Relaxed structures: LiLa2FeO6

In LiLa2FeO6, one Fe atom in 4 was replaced by Mg, Si or Pb. All runs used one cell of 40 atoms, in which the atoms and the lattice relaxed.

Mg substituting for Fe in LiLa2FeO6 (R-3), 1 in 4, spin-polarized, not the ground state, relaxed in r2SCAN:
{"group": "R-3", "cell": {"a": 11.071, "c": 12.939}, "sites": [["Fe", "9d", 0, 0.5, 0.5], ["La", "6c", 0, 0, 0.2518], ["La", "18f", 0.0024, 0.5017, 0.7521], ["Li", "3a", 0, 0, 0], ["Li", "9e", 0, 0.5, 0], ["Mg", "3b", 0, 0, 0.5], ["O", "18f", 0.0098, 0.2826, 0.7544], ["O", "18f", 0.0152, 0.7875, 0.7499], ["O", "18f", 0.0507, 0.8793, 0.4185], ["O", "18f", 0.0637, 0.177, 0.9136]]}

Mg substituting for Fe in LiLa2FeO6 (R-3), 1 in 4, spin-polarized, not the ground state, relaxed in PBEsol:
{"group": "R-3", "cell": {"a": 10.964, "c": 12.869}, "sites": [["Fe", "9d", 0, 0.5, 0.5], ["La", "6c", 0, 0, 0.2546], ["La", "18f", 0.0006, 0.5023, 0.7523], ["Li", "3a", 0, 0, 0], ["Li", "9e", 0, 0.5, 0], ["Mg", "3b", 0, 0, 0.5], ["O", "18f", 0.0075, 0.2836, 0.7569], ["O", "18f", 0.0156, 0.7877, 0.7479], ["O", "18f", 0.05, 0.8799, 0.4148], ["O", "18f", 0.0645, 0.1768, 0.9141]]}

Mg substituting for Fe in LiLa2FeO6 (R-3), 1 in 4, spin-polarized, not the ground state, relaxed in r2SCAN+rVV10:
{"group": "R-3", "cell": {"a": 11.012, "c": 12.898}, "sites": [["Fe", "9d", 0, 0.5, 0.5], ["La", "6c", 0, 0, 0.2521], ["La", "18f", 0.0023, 0.5016, 0.7523], ["Li", "3a", 0, 0, 0], ["Li", "9e", 0, 0.5, 0], ["Mg", "3b", 0, 0, 0.5], ["O", "18f", 0.009, 0.2808, 0.7543], ["O", "18f", 0.0145, 0.7856, 0.7497], ["O", "18f", 0.0522, 0.8806, 0.4182], ["O", "18f", 0.0648, 0.1762, 0.9136]]}

Mg substituting for Fe in LiLa2FeO6 (R-3), 1 in 4, spin-polarized, not the ground state, relaxed in HSE06:
{"group": "R-3", "cell": {"a": 11.076, "c": 12.92}, "sites": [["Fe", "9d", 0, 0.5, 0.5], ["La", "6c", 0, 0, 0.249], ["La", "18f", 0.0036, 0.5015, 0.7515], ["Li", "3a", 0, 0, 0], ["Li", "9e", 0, 0.5, 0], ["Mg", "3b", 0, 0, 0.5], ["O", "18f", 0.011, 0.2847, 0.7545], ["O", "18f", 0.0161, 0.7901, 0.75], ["O", "18f", 0.0495, 0.878, 0.4202], ["O", "18f", 0.0623, 0.1774, 0.9134]]}

Si substituting for Fe in LiLa2FeO6 (R-3), 1 in 4, spin-polarized, not the ground state, relaxed in r2SCAN:
{"group": "R-3", "cell": {"a": 10.864, "c": 13.065}, "sites": [["Fe", "9d", 0, 0.5, 0.5], ["La", "6c", 0, 0, 0.2502], ["La", "18f", 0.0041, 0.5011, 0.2496], ["Li", "3a", 0, 0, 0], ["Li", "9e", 0, 0.5, 0], ["O", "18f", 0.0072, 0.7762, 0.7546], ["O", "18f", 0.0105, 0.278, 0.7512], ["O", "18f", 0.0585, 0.904, 0.4217], ["O", "18f", 0.0622, 0.1758, 0.9133], ["Si", "3b", 0, 0, 0.5]]}

Si substituting for Fe in LiLa2FeO6 (R-3), 1 in 4, spin-polarized, not the ground state, relaxed in PBEsol:
{"group": "R-3", "cell": {"a": 10.802, "c": 12.934}, "sites": [["Fe", "9d", 0, 0.5, 0.5], ["La", "6c", 0, 0, 0.2498], ["La", "18f", 0.0045, 0.5015, 0.2496], ["Li", "3a", 0, 0, 0], ["Li", "9e", 0, 0.5, 0], ["O", "18f", 0.0064, 0.7769, 0.7545], ["O", "18f", 0.0105, 0.2792, 0.7503], ["O", "18f", 0.0587, 0.9032, 0.421], ["O", "18f", 0.0602, 0.1752, 0.9136], ["Si", "3b", 0, 0, 0.5]]}

Si substituting for Fe in LiLa2FeO6 (R-3), 1 in 4, spin-polarized, not the ground state, relaxed in r2SCAN+rVV10:
{"group": "R-3", "cell": {"a": 10.807, "c": 13.026}, "sites": [["Fe", "9d", 0, 0.5, 0.5], ["La", "6c", 0, 0, 0.2502], ["La", "18f", 0.0039, 0.5011, 0.2495], ["Li", "3a", 0, 0, 0], ["Li", "9e", 0, 0.5, 0], ["O", "18f", 0.0062, 0.7737, 0.7547], ["O", "18f", 0.0099, 0.2756, 0.7509], ["O", "18f", 0.061, 0.9058, 0.4216], ["O", "18f", 0.0637, 0.175, 0.9134], ["Si", "3b", 0, 0, 0.5]]}

Si substituting for Fe in LiLa2FeO6 (R-3), 1 in 4, spin-polarized, not the ground state, relaxed in HSE06:
{"group": "R-3", "cell": {"a": 10.883, "c": 13.023}, "sites": [["Fe", "9d", 0, 0.5, 0.5], ["La", "6c", 0, 0, 0.2524], ["La", "18f", 0.0011, 0.5014, 0.7505], ["Li", "3a", 0, 0, 0], ["Li", "9e", 0, 0.5, 0], ["O", "18f", 0.0096, 0.2816, 0.7534], ["O", "18f", 0.0108, 0.781, 0.7523], ["O", "18f", 0.0521, 0.9005, 0.422], ["O", "18f", 0.0632, 0.1767, 0.9134], ["Si", "3b", 0, 0, 0.5]]}

Pb substituting for Fe in LiLa2FeO6 (R-3), 1 in 4, spin-polarized, not the ground state, relaxed in r2SCAN:
{"group": "R-3", "cell": {"a": 11.091, "c": 13.3}, "sites": [["Fe", "9d", 0, 0.5, 0.5], ["La", "6c", 0, 0, 0.2511], ["La", "18f", 0.0124, 0.5061, 0.7504], ["Li", "3a", 0, 0, 0], ["Li", "9e", 0, 0.5, 0], ["O", "18f", 0.0026, 0.2813, 0.7663], ["O", "18f", 0.0228, 0.7914, 0.7455], ["O", "18f", 0.039, 0.8672, 0.4092], ["O", "18f", 0.0739, 0.1761, 0.914], ["Pb", "3b", 0, 0, 0.5]]}

Pb substituting for Fe in LiLa2FeO6 (R-3), 1 in 4, spin-polarized, not the ground state, relaxed in PBEsol:
{"group": "R-3", "cell": {"a": 11.023, "c": 13.185}, "sites": [["Fe", "9d", 0, 0.5, 0.5], ["La", "6c", 0, 0, 0.2519], ["La", "18f", 0.0142, 0.5059, 0.7505], ["Li", "3a", 0, 0, 0], ["Li", "9e", 0, 0.5, 0], ["O", "18f", 0.0006, 0.2806, 0.7675], ["O", "18f", 0.0232, 0.7921, 0.7442], ["O", "18f", 0.0363, 0.8645, 0.4079], ["O", "18f", 0.075, 0.1756, 0.9145], ["Pb", "3b", 0, 0, 0.5]]}

Pb substituting for Fe in LiLa2FeO6 (R-3), 1 in 4, spin-polarized, not the ground state, relaxed in r2SCAN+rVV10:
{"group": "R-3", "cell": {"a": 11.042, "c": 13.239}, "sites": [["Fe", "9d", 0, 0.5, 0.5], ["La", "6c", 0, 0, 0.2508], ["La", "18f", 0.0123, 0.5059, 0.7505], ["Li", "3a", 0, 0, 0], ["Li", "9e", 0, 0.5, 0], ["O", "18f", 0.0023, 0.28, 0.7656], ["O", "18f", 0.022, 0.7897, 0.7453], ["O", "18f", 0.0405, 0.868, 0.4093], ["O", "18f", 0.0745, 0.1754, 0.914], ["Pb", "3b", 0, 0, 0.5]]}
